Relaxed structures: HfTiGe2

In HfTiGe2, every Hf atom was replaced by V or Zr. Each began in the structure of HfTiGe2, and the atoms and the lattice relaxed within its symmetry.

VTiGe2 (Amm2), held on the lattice of HfTiGe2, relaxed in LDA (GPAW):
{"group": "Amm2", "cell": {"a": 7.42, "b": 3.759, "c": 4.718}, "sites": [["Ge", "4c", 0.2583, 0, 0.5713], ["Ti", "2a", 0, 0, 0.0429], ["V", "2b", 0.5, 0, 0.0175]]}
